Relaxed structures from a DFT study of Ge on P's site in InP (F-43m)

They can include metastable forms and reference structures, such as a clean host or a free molecule. Learned potentials proposed many of the starting structures, and made any amorphous part.

A periodic cell (GeIn27P26, charge -1), relaxed in r2SCAN+rVV10:
54
Lattice="-8.8286 0 8.8286 0 8.8286 8.8286 -8.8286 8.8286 0" pbc="T T T"
In -5.883 2.95 2.943
In -8.833 5.899 2.948
In -11.763 8.827 2.945
In -8.824 11.763 2.942
P -4.412 4.421 4.414
P -7.348 7.352 4.418
P -10.313 10.305 4.426
In -8.828 2.945 5.906
In -2.939 2.952 5.881
In -11.768 5.883 5.885
In -5.895 5.894 5.882
In -14.709 8.827 5.894
In -8.832 8.828 5.872
P -13.222 10.305 7.337
P -7.34 4.421 7.351
P -10.292 7.351 7.36
P -4.407 7.355 7.351
P -7.358 10.297 7.354
P -10.297 13.25 7.355
In -11.751 2.946 8.828
In -14.707 5.9 8.823
In -8.825 5.872 8.829
In -17.637 8.84 8.848
In -11.78 8.827 8.822
In -5.879 8.83 8.822
In -14.706 11.764 8.824
In -8.826 11.781 8.826
In -11.767 14.722 8.835
P -10.303 4.421 10.315
P -13.233 7.351 10.307
P -7.355 7.357 10.299
Ge -16.181 10.322 10.295
P -10.3 10.299 10.296
P -4.408 10.3 10.301
P -7.354 13.25 10.301
P -13.231 13.252 10.288
P -10.305 16.18 10.294
In -11.771 5.894 11.762
In -14.73 8.841 11.751
In -8.828 8.835 11.775
In -11.786 11.772 11.771
In -14.715 14.703 11.769
P -10.301 7.358 13.246
P -13.24 10.284 13.243
P -7.352 10.302 13.249
P -10.296 13.231 13.243
P -13.243 16.179 13.241
P -16.194 13.25 13.251
In -11.769 8.848 14.714
In -14.712 11.773 14.699
In -17.645 14.723 14.714
P -10.297 10.282 16.188
P -13.24 13.233 16.187
P -16.189 16.181 16.181

A periodic cell (GeIn27P26, charge +1), relaxed in r2SCAN+rVV10:
54
Lattice="-8.8286 0 8.8286 0 8.8286 8.8286 -8.8286 8.8286 0" pbc="T T T"
In -5.877 5.886 0.008
In -2.914 0.022 2.931
In -8.822 5.889 2.952
In -2.95 5.894 2.954
In -5.865 8.835 2.97
P -4.412 4.388 4.415
P -7.345 7.337 4.428
P -10.255 10.315 4.39
In -5.894 0.014 5.902
In -8.833 2.938 5.895
In -2.937 2.952 5.888
In -11.761 5.894 5.896
In -5.869 5.897 5.881
In -0.008 5.9 5.907
In -8.805 8.843 5.88
P -7.378 4.444 7.34
P -4.403 7.341 7.363
P -10.307 7.392 7.351
P -13.266 10.308 7.392
P -7.341 10.295 7.363
P -10.292 13.214 7.367
In -8.82 0.006 8.828
In -11.758 2.937 8.826
In -5.887 3.07 8.832
In -8.839 5.931 8.822
In -5.874 8.829 8.832
In -8.816 11.761 8.843
In -11.752 14.723 8.825
In -11.78 8.842 8.851
P -10.311 4.438 10.284
P -13.233 7.34 10.312
P -7.349 7.358 10.308
Ge -16.173 10.279 10.32
P -10.295 10.293 10.314
P -4.406 10.296 10.3
P -7.353 13.236 10.306
P -13.216 13.267 10.334
P -10.295 16.165 10.302
In -8.803 3.081 11.78
In -5.857 5.939 11.797
In -8.827 8.829 11.782
In -11.767 11.766 11.789
In -5.89 11.765 11.767
P -7.358 10.295 13.25
P -10.299 7.341 13.25
P -13.219 10.282 13.268
P -10.296 13.239 13.253
P -16.146 13.28 13.282
P -13.209 16.223 13.267
In -11.759 8.834 14.726
In -14.693 11.768 14.723
P -10.297 10.28 16.188
P -13.228 13.24 16.193
P -16.18 16.164 16.188

A periodic cell (GeIn27P26, charge +1, atomic moments summing to 1.2 μB), relaxed in r2SCAN+rVV10:
54
Lattice="-8.8286 0 8.8286 0 8.8286 8.8286 -8.8286 8.8286 0" pbc="T T T"
In -5.885 5.897 0.012
In -8.814 5.897 2.937
In -0.062 2.98 2.99
P -4.417 4.411 4.408
P -7.347 7.356 4.415
P -10.319 10.274 4.435
In -2.941 2.974 5.885
In -11.762 5.887 5.887
In -5.882 5.893 5.879
In -8.817 8.824 5.894
In -2.943 8.802 5.884
In -5.88 11.773 5.9
P -7.364 4.415 7.344
P -13.22 10.274 7.336
P -10.292 7.348 7.361
P -4.418 7.344 7.366
P -7.353 10.295 7.36
P -10.288 13.24 7.366
In -5.838 2.981 8.76
In -8.822 5.887 8.834
In -2.935 5.892 8.825
In -11.759 8.824 8.836
In -5.884 8.835 8.832
In -8.817 11.77 8.835
In -2.957 11.776 8.824
P -10.31 4.412 10.29
P -13.238 7.36 10.307
P -7.355 7.355 10.299
Ge -16.173 10.279 10.311
P -10.294 10.297 10.299
P -4.414 10.299 10.299
P -13.235 13.234 10.31
P -7.352 13.242 10.3
P -10.291 16.192 10.299
In -11.777 5.893 11.772
In -5.892 5.888 11.764
In -8.823 8.834 11.767
In -2.956 8.826 11.762
In -14.659 8.851 11.83
In -11.754 11.772 11.775
In -5.889 11.769 11.765
P -10.29 7.346 13.235
P -7.354 10.296 13.241
P -16.176 13.235 13.25
P -10.291 13.254 13.235
P -13.24 16.169 13.239
P -13.204 10.31 13.279
In -8.83 5.894 14.718
In -5.888 8.823 14.698
In -8.83 11.775 14.699
P -10.337 10.313 16.146
P -13.245 13.255 16.189
P -16.181 16.188 16.189
In -8.886 8.86 17.586

A periodic cell (GeIn27P26, atomic moments summing to 0.6 μB), relaxed in r2SCAN+rVV10:
54
Lattice="-8.8286 0 8.8286 0 8.8286 8.8286 -8.8286 8.8286 0" pbc="T T T"
In -8.832 5.893 2.944
P -4.409 4.404 4.411
P -7.351 7.341 4.42
P -10.288 10.296 4.401
In -2.939 2.945 5.878
In -11.764 5.881 5.884
In -5.883 5.892 5.877
In -8.82 8.829 5.878
P -7.362 4.429 7.338
P -4.409 7.349 7.349
P -10.295 13.229 7.35
P -10.302 7.364 7.353
P -13.248 10.297 7.358
P -7.351 10.296 7.354
In -5.892 3 8.823
In -14.71 5.89 8.823
In -8.831 5.897 8.822
In -2.941 5.885 8.817
In -11.78 8.83 8.835
In -5.878 8.829 8.823
In -0.005 8.815 8.81
In -8.821 11.772 8.829
P -10.311 4.425 10.289
P -13.235 7.34 10.303
P -7.353 7.356 10.298
Ge -16.195 10.273 10.279
P -10.298 10.296 10.298
P -4.408 10.296 10.297
P -7.356 13.244 10.299
P -13.229 13.25 10.302
P -10.311 16.163 10.287
In -8.82 2.998 11.759
In -11.772 5.892 11.767
In -5.877 5.896 11.772
In -14.721 8.83 11.764
In -8.825 8.835 11.77
In -2.933 8.826 11.759
In -11.777 11.765 11.774
In -5.884 11.775 11.762
P -10.301 7.353 13.237
P -13.24 10.282 13.239
P -7.353 10.301 13.241
P -10.296 13.23 13.24
P -16.175 13.25 13.249
P -13.232 16.188 13.247
In -8.831 5.888 14.703
In -11.775 8.841 14.703
In -5.892 8.827 14.714
In -14.705 11.767 14.703
In -8.834 11.764 14.723
P -10.308 10.279 16.174
P -13.239 13.234 16.181
P -16.188 16.159 16.167
In -11.762 11.766 17.647

A periodic cell (GeIn64P63, atomic moments summing to 0.6 μB), relaxed in r2SCAN+rVV10:
128
Lattice="-11.7714 0 11.7714 0 11.7714 11.7714 -11.7714 11.7714 0" pbc="T T T"
In -8.833 5.89 2.942
In -2.959 5.902 2.945
In -11.775 8.837 2.944
In -5.879 8.816 2.948
In -14.701 11.77 2.93
In -8.818 11.759 2.961
P -4.415 4.406 4.412
P -7.354 7.346 4.419
P -10.29 10.27 4.435
P -13.234 13.247 4.405
In -2.943 2.944 5.883
In -5.886 5.879 5.886
In -0.006 5.902 5.899
In -14.713 8.829 5.886
In -8.826 8.815 5.896
In -2.947 8.828 5.885
In -11.762 11.77 5.874
In -5.877 11.767 5.897
P -7.361 4.407 7.358
P -4.417 7.349 7.357
P -10.311 7.357 7.356
P -13.243 10.305 7.353
P -7.357 10.292 7.358
P -16.186 13.231 7.357
P -10.299 13.241 7.354
P -13.242 16.177 7.357
In -5.889 2.943 8.829
In -14.716 5.885 8.83
In -8.828 5.904 8.812
In -2.948 5.878 8.825
In -17.661 8.829 8.833
In -11.774 8.835 8.826
In -5.887 8.828 8.826
In -0.008 8.811 8.814
In -14.712 11.77 8.835
In -8.827 11.772 8.825
In -2.961 11.768 8.811
In -11.766 14.713 8.83
In -8.825 17.654 8.829
P -10.305 4.442 10.272
P -13.25 7.367 10.297
P -7.358 7.355 10.299
P -16.193 10.304 10.303
P -10.299 10.3 10.3
P -4.417 10.291 10.296
P -19.14 13.248 10.309
P -13.242 13.243 10.303
P -7.356 13.239 10.3
P -16.188 16.176 10.302
P -10.3 16.186 10.303
P -13.25 19.116 10.294
In -0.02 11.754 11.749
In -8.834 3.013 11.769
In -11.779 5.896 11.766
In -5.874 5.901 11.767
In -20.602 8.838 11.771
In -14.72 8.835 11.772
In -8.83 8.83 11.772
In -2.957 8.812 11.764
In -17.673 11.771 11.783
In -11.772 11.771 11.773
In -5.882 11.771 11.769
In -14.716 14.712 11.778
In -8.828 14.714 11.77
In -11.772 17.662 11.774
In -5.886 17.654 11.768
P -13.269 4.439 13.24
P -16.189 7.355 13.235
P -10.301 7.354 13.244
P -13.246 10.3 13.246
P -7.356 10.3 13.243
Ge -22.076 13.211 13.238
P -16.192 13.241 13.246
P -10.301 13.243 13.244
P -4.411 13.241 13.242
P -19.105 16.21 13.246
P -13.243 16.185 13.245
P -7.36 16.185 13.243
P -10.302 19.131 13.244
P -13.265 22.04 13.228
P -19.113 10.273 13.256
P -16.187 19.124 13.253
In -11.769 3.011 14.713
In -11.772 8.831 14.715
In -5.883 8.835 14.716
In -14.721 11.772 14.718
In -8.831 11.771 14.714
In -17.667 14.709 14.724
In -11.775 14.714 14.717
In -5.888 14.712 14.708
In -20.594 17.666 14.721
In -14.717 17.654 14.72
P -13.246 7.355 16.186
P -16.187 10.292 16.188
P -10.302 10.3 16.19
P -19.108 13.224 16.208
P -13.246 13.239 16.189
P -7.361 13.243 16.185
P -22.069 16.212 16.212
P -16.189 16.182 16.189
P -10.303 16.185 16.186
P -19.123 19.135 16.192
P -13.244 19.124 16.187
P -16.178 22.076 16.185
In -20.593 14.709 17.649
In -8.828 8.834 17.661
In -11.776 11.772 17.663
In -5.891 11.769 17.653
In -14.718 14.714 17.66
In -8.837 14.712 17.658
In -17.656 17.657 17.661
In -11.777 17.654 17.66
P -13.248 10.29 19.127
P -16.19 13.244 19.126
P -10.304 13.24 19.135
P -19.128 16.181 19.128
P -13.246 16.182 19.131
P -22.062 19.123 19.127
P -16.186 19.13 19.132
P -19.13 22.075 19.135
In -17.656 14.714 20.599
In -11.783 14.709 20.609
In -20.612 23.54 20.613
P -13.27 13.221 22.045
P -22.088 22.039 22.048
P -16.185 16.18 22.073
P -19.131 19.124 22.075
In -14.706 14.707 23.535

A periodic cell (GeIn64P63, charge -1), relaxed in r2SCAN+rVV10:
128
Lattice="-11.7714 0 11.7714 0 11.7714 11.7714 -11.7714 11.7714 0" pbc="T T T"
In -11.769 11.772 0.004
In -5.881 2.941 2.943
In -8.831 5.89 2.941
In -11.774 8.841 2.945
In -14.702 11.769 2.945
In -8.831 11.772 2.94
In -11.771 14.711 2.943
P -4.415 4.417 4.417
P -7.357 7.358 4.415
P -10.292 10.285 4.428
P -13.26 13.252 4.43
In -8.83 2.941 5.891
In -2.949 2.94 5.891
In -11.775 5.885 5.889
In -5.888 5.888 5.884
In -8.835 8.825 5.889
In -17.656 11.767 5.888
In -11.774 11.77 5.871
P -7.355 4.417 7.356
P -10.301 7.356 7.357
P -4.415 7.36 7.357
P -13.243 10.298 7.356
P -7.358 10.299 7.356
P -16.186 13.241 7.357
P -10.302 13.241 7.351
P -13.246 16.188 7.357
In -11.771 2.941 8.846
In -5.88 2.94 8.822
In -14.713 5.882 8.83
In -8.832 5.891 8.824
In -2.941 5.888 8.829
In -11.775 8.825 8.827
In -5.888 8.834 8.829
In -20.598 11.77 8.843
In -14.717 11.767 8.825
In -8.832 11.773 8.824
In -11.772 14.713 8.823
P -10.288 4.429 10.285
P -13.242 7.354 10.301
P -7.354 7.359 10.297
P -16.186 10.298 10.299
P -10.301 10.297 10.299
P -4.414 10.299 10.3
P -13.245 13.242 10.298
P -7.357 13.241 10.3
P -19.112 13.252 10.283
P -16.185 16.188 10.297
P -10.303 16.185 10.299
P -13.244 19.13 10.299
In -14.698 2.942 11.773
In -17.655 5.886 11.769
In -11.771 5.869 11.772
In -5.881 5.891 11.774
In -20.599 8.841 11.77
In -14.715 8.825 11.768
In -8.83 8.823 11.772
In -17.671 11.77 11.768
In -11.774 11.77 11.77
In -5.882 11.773 11.775
In -20.599 14.712 11.77
In -14.72 14.713 11.771
In -8.828 14.716 11.77
In -11.771 17.662 11.773
In -14.719 20.596 11.777
P -16.185 7.356 13.242
P -10.3 7.35 13.243
P -13.244 10.297 13.243
P -7.357 10.298 13.243
Ge -22.07 13.244 13.242
P -16.192 13.242 13.241
P -10.301 13.242 13.243
P -4.409 13.242 13.245
P -19.114 16.2 13.231
P -13.245 16.185 13.241
P -7.356 16.185 13.244
P -16.186 19.127 13.244
P -10.301 19.134 13.242
P -13.258 22.056 13.235
P -13.257 4.428 13.255
P -19.115 10.285 13.251
In -14.719 5.891 14.711
In -17.653 8.825 14.708
In -11.771 8.823 14.713
In -14.719 11.773 14.712
In -8.828 11.77 14.716
In -17.674 14.713 14.712
In -11.773 14.716 14.716
In -20.6 17.641 14.714
In -14.718 17.657 14.717
In -17.657 20.597 14.717
P -13.246 7.359 16.189
P -16.187 10.299 16.186
P -10.301 10.298 16.187
P -19.115 13.231 16.2
P -13.243 13.241 16.187
P -7.356 13.242 16.187
P -22.083 16.2 16.2
P -16.188 16.181 16.183
P -10.299 16.186 16.188
P -19.13 19.126 16.185
P -13.243 19.125 16.186
P -16.186 22.069 16.186
In -20.602 14.713 17.641
In -11.768 5.891 17.661
In -14.714 8.834 17.656
In -17.653 11.777 17.661
In -11.769 11.773 17.663
In -14.716 14.716 17.659
In -17.659 17.653 17.656
In -20.597 20.597 17.659
In -14.716 20.596 17.658
P -13.243 10.299 19.13
P -16.186 13.244 19.129
P -10.299 13.242 19.136
P -19.132 16.181 19.127
P -13.24 16.181 19.131
P -22.071 19.128 19.129
P -16.186 19.122 19.129
P -19.129 22.07 19.129
In -14.719 11.777 20.596
In -17.656 14.717 20.599
In -20.598 17.657 20.598
In -23.537 20.597 20.596
In -17.657 20.596 20.599
P -13.257 13.23 22.058
P -16.185 16.181 22.074
P -19.13 19.126 22.073
P -22.08 22.057 22.058

A periodic cell (GeIn27P26, net moment 1 μB), relaxed in HSE06:
54
Lattice="-8.8286 0 8.8286 0 8.8286 8.8286 -8.8286 8.8286 0" pbc="T T T"
In -5.869 8.807 2.96
P -4.412 4.404 4.408
P -7.356 7.333 4.423
P -10.284 10.288 4.398
In -2.941 2.952 5.879
In -5.88 5.893 5.876
In -8.814 8.825 5.883
P -7.371 4.436 7.33
P -10.305 7.362 7.347
P -4.411 7.35 7.35
P -13.252 10.289 7.365
P -7.349 10.298 7.354
P -10.297 13.228 7.353
In -5.879 3.036 8.812
In -8.831 5.905 8.82
In -2.94 5.89 8.814
In -11.771 8.825 8.837
In -5.88 8.828 8.822
In -0.023 8.8 8.793
In -8.821 11.769 8.828
P -10.318 4.433 10.281
P -13.231 7.335 10.296
P -7.352 7.357 10.298
Ge -16.189 10.254 10.288
P -10.298 10.298 10.299
P -4.412 10.297 10.294
P -7.353 13.239 10.295
P -13.22 13.259 10.31
P -10.311 16.158 10.293
In -8.833 3.035 11.775
In -11.773 5.894 11.77
In -5.876 5.903 11.772
In -8.829 8.83 11.769
In -2.939 8.824 11.752
In -11.773 11.765 11.778
In -5.888 11.77 11.764
In -8.83 14.712 11.77
P -10.299 7.351 13.239
P -13.231 10.284 13.249
P -7.357 10.295 13.24
P -10.3 13.237 13.242
P -13.23 16.191 13.245
P -16.167 13.261 13.259
In -8.836 5.889 14.708
In -11.773 8.834 14.705
In -5.895 8.823 14.709
In -14.702 11.766 14.707
In -8.837 11.765 14.713
In -11.77 14.709 14.712
P -10.312 10.283 16.164
P -13.238 13.234 16.183
P -16.186 16.158 16.163
In -11.764 11.763 17.643
In -14.71 14.715 17.648

A periodic cell (GeIn27P26, charge -1), relaxed in HSE06:
54
Lattice="-8.8286 0 8.8286 0 8.8286 8.8286 -8.8286 8.8286 0" pbc="T T T"
In -0.003 2.946 2.947
In -5.883 2.95 2.944
In -8.832 5.897 2.948
In -11.762 8.828 2.946
P -4.41 4.421 4.414
P -7.35 7.349 4.423
P -10.312 10.304 4.429
In -8.825 2.945 5.903
In -2.94 2.948 5.883
In -5.893 5.895 5.881
In -14.707 8.828 5.894
In -8.831 8.828 5.876
P -7.341 4.426 7.346
P -13.222 10.304 7.341
P -10.294 7.348 7.359
P -4.409 7.358 7.353
P -7.354 10.3 7.352
P -10.298 13.248 7.355
In -11.753 2.946 8.829
In -5.874 2.946 8.821
In -14.706 5.899 8.822
In -8.824 5.873 8.829
In -2.939 5.895 8.833
In -17.648 8.831 8.836
In -11.776 8.827 8.822
In -5.883 8.831 8.824
In -8.828 11.777 8.825
P -10.309 4.427 10.313
P -13.229 7.348 10.303
P -7.353 7.353 10.301
Ge -16.183 10.319 10.297
P -10.302 10.3 10.299
P -4.41 10.298 10.301
P -7.355 13.246 10.299
P -13.226 13.256 10.288
P -10.309 16.175 10.296
In -11.771 5.896 11.762
In -14.719 8.833 11.761
In -8.829 8.832 11.771
In -11.786 11.776 11.773
In -14.712 14.701 11.77
P -10.3 7.358 13.246
P -13.234 10.287 13.248
P -7.353 10.298 13.245
P -10.295 13.232 13.244
P -13.243 16.179 13.24
P -16.195 13.256 13.255
In -8.819 5.895 14.715
In -11.769 8.847 14.713
In -14.71 11.776 14.696
In -11.77 14.71 14.713
P -10.303 10.287 16.181
P -13.24 13.232 16.188
P -16.186 16.176 16.175

A periodic cell (GeIn27P26, charge +1), relaxed in HSE06:
54
Lattice="-8.8286 0 8.8286 0 8.8286 8.8286 -8.8286 8.8286 0" pbc="T T T"
In -5.886 5.895 0.012
In -8.811 5.894 2.939
In -0.091 3.016 3.016
In -2.946 5.893 2.952
In -5.802 8.828 3.03
P -4.415 4.408 4.41
P -7.35 7.352 4.426
P -10.315 10.259 4.436
In -2.941 2.974 5.884
In -11.767 5.885 5.885
In -5.875 5.892 5.881
In -0.01 5.893 5.888
In -8.812 8.82 5.909
In -2.942 8.805 5.884
In -5.874 11.771 5.909
P -7.376 4.419 7.336
P -13.218 10.259 7.337
P -10.299 7.346 7.356
P -4.417 7.349 7.363
P -7.351 10.299 7.364
P -10.29 13.235 7.364
In -5.814 3.015 8.73
In -8.823 5.899 8.83
In -2.937 5.893 8.814
In -11.746 8.822 8.842
In -5.887 8.831 8.83
In -8.818 11.77 8.835
In -2.968 11.775 8.821
P -10.316 4.419 10.277
P -13.23 7.354 10.303
P -7.354 7.354 10.301
Ge -16.168 10.257 10.316
P -10.289 10.299 10.303
P -4.42 10.297 10.298
P -13.229 13.236 10.318
P -7.353 13.242 10.3
P -10.298 16.186 10.306
In -5.889 5.896 11.766
In -8.824 8.831 11.767
In -2.966 8.825 11.762
In -11.746 11.769 11.78
In -5.889 11.772 11.765
P -10.291 7.349 13.237
P -7.355 10.297 13.233
P -10.292 13.259 13.234
P -13.239 16.17 13.242
P -13.197 10.316 13.285
P -16.165 13.238 13.256
In -5.891 8.824 14.686
In -8.832 11.775 14.684
P -10.342 10.326 16.139
P -13.246 13.26 16.19
P -16.177 16.185 16.181
In -8.916 8.838 17.558

A periodic cell (GeIn27P26, net moment 1 μB), relaxed in DD-RSH-CAM:
54
Lattice="-8.8286 0 8.8286 0 8.8286 8.8286 -8.8286 8.8286 0" pbc="T T T"
In -5.867 8.804 2.962
P -4.412 4.404 4.408
P -7.356 7.332 4.424
P -10.285 10.288 4.399
In -2.941 2.951 5.879
In -5.879 5.893 5.876
In -0.008 5.889 5.88
In -8.814 8.825 5.883
P -7.371 4.437 7.329
P -10.305 7.363 7.347
P -4.411 7.351 7.35
P -13.251 10.29 7.364
P -7.349 10.298 7.354
P -10.297 13.227 7.354
In -5.876 3.037 8.809
In -8.831 5.904 8.82
In -2.94 5.889 8.813
In -11.771 8.825 8.837
In -5.88 8.828 8.822
In -0.026 8.796 8.79
In -8.821 11.769 8.828
P -10.319 4.434 10.281
P -13.23 7.335 10.296
P -7.352 7.357 10.298
Ge -16.19 10.257 10.288
P -10.298 10.299 10.299
P -4.412 10.298 10.294
P -7.353 13.24 10.295
P -13.219 13.26 10.31
P -10.313 16.156 10.293
In -8.835 3.036 11.777
In -11.773 5.894 11.771
In -5.875 5.903 11.772
In -8.829 8.83 11.769
In -2.939 8.825 11.752
In -11.773 11.765 11.778
In -5.888 11.77 11.764
In -8.83 14.712 11.77
P -10.299 7.352 13.239
P -13.23 10.284 13.25
P -7.357 10.296 13.24
P -10.3 13.236 13.242
P -13.23 16.191 13.246
P -16.167 13.262 13.26
In -11.773 8.833 14.705
In -5.894 8.823 14.709
In -14.702 11.765 14.707
In -8.836 11.764 14.713
In -11.769 14.709 14.712
P -10.313 10.283 16.164
P -13.238 13.234 16.183
P -16.185 16.156 16.162
In -11.764 11.762 17.643
In -14.71 14.714 17.648

A periodic cell (GeIn27P26, charge -1), relaxed in DD-RSH-CAM:
54
Lattice="-8.8286 0 8.8286 0 8.8286 8.8286 -8.8286 8.8286 0" pbc="T T T"
In -8.823 8.827 0.005
In -5.883 2.95 2.943
In -8.833 5.897 2.948
In -11.763 8.828 2.946
In -0.007 2.949 2.952
P -4.41 4.421 4.414
P -7.351 7.348 4.424
P -10.314 10.303 4.431
In -8.826 2.945 5.903
In -2.94 2.95 5.883
In -5.892 5.895 5.881
In -14.707 8.828 5.893
In -8.831 8.827 5.877
P -7.341 4.427 7.345
P -13.22 10.304 7.338
P -10.294 7.347 7.359
P -4.409 7.358 7.352
P -7.355 10.3 7.352
P -10.297 13.248 7.355
In -11.752 2.946 8.829
In -5.869 2.95 8.816
In -14.706 5.898 8.822
In -8.824 5.873 8.83
In -2.939 5.895 8.832
In -11.775 8.827 8.822
In -5.882 8.831 8.824
In -8.828 11.777 8.826
P -10.31 4.428 10.313
P -13.228 7.348 10.302
P -7.353 7.354 10.301
Ge -16.183 10.321 10.297
P -10.302 10.301 10.299
P -4.41 10.299 10.301
P -7.355 13.247 10.299
P -13.225 13.257 10.288
P -10.31 16.174 10.297
In -11.771 5.896 11.763
In -14.717 8.83 11.764
In -8.829 8.832 11.772
In -11.786 11.775 11.773
In -14.713 14.701 11.769
P -10.3 7.358 13.246
P -13.234 10.287 13.248
P -7.353 10.298 13.246
P -10.295 13.232 13.245
P -13.243 16.178 13.24
P -16.195 13.257 13.256
In -8.82 5.895 14.715
In -11.769 8.847 14.713
In -14.71 11.775 14.696
In -11.77 14.71 14.713
P -10.303 10.286 16.181
P -13.24 13.232 16.188
P -16.186 16.175 16.174

A periodic cell (GeIn27P26, charge +1), relaxed in DD-RSH-CAM:
54
Lattice="-8.8286 0 8.8286 0 8.8286 8.8286 -8.8286 8.8286 0" pbc="T T T"
In -5.887 5.895 0.013
In -8.811 5.895 2.938
In -0.092 3.015 3.017
In -2.946 5.892 2.952
In -5.8 8.828 3.031
P -4.416 4.408 4.41
P -7.35 7.352 4.426
P -10.317 10.258 4.438
In -2.94 2.975 5.884
In -11.767 5.885 5.885
In -5.876 5.891 5.881
In -0.01 5.893 5.888
In -8.812 8.82 5.908
In -2.942 8.803 5.884
In -5.874 11.771 5.909
P -7.376 4.42 7.336
P -13.216 10.259 7.335
P -10.299 7.346 7.356
P -4.417 7.349 7.364
P -7.351 10.299 7.363
P -10.289 13.235 7.365
In -5.812 3.014 8.73
In -8.823 5.899 8.83
In -2.937 5.893 8.815
In -11.746 8.822 8.842
In -5.887 8.831 8.83
In -8.817 11.77 8.835
In -2.968 11.775 8.821
P -10.316 4.42 10.277
P -13.23 7.354 10.302
P -7.354 7.355 10.301
Ge -16.169 10.261 10.315
P -10.289 10.299 10.302
P -4.42 10.297 10.298
P -13.228 13.236 10.318
P -7.353 13.242 10.3
P -10.298 16.186 10.305
In -5.889 5.895 11.766
In -8.824 8.832 11.767
In -2.966 8.825 11.762
In -11.746 11.77 11.78
In -5.889 11.771 11.765
P -10.29 7.349 13.237
P -7.355 10.297 13.234
P -10.292 13.26 13.234
P -13.239 16.169 13.241
P -13.195 10.318 13.287
P -16.165 13.238 13.256
In -5.891 8.823 14.686
In -8.832 11.775 14.685
P -10.344 10.326 16.137
P -13.247 13.26 16.19
P -16.177 16.184 16.181
In -8.917 8.838 17.557
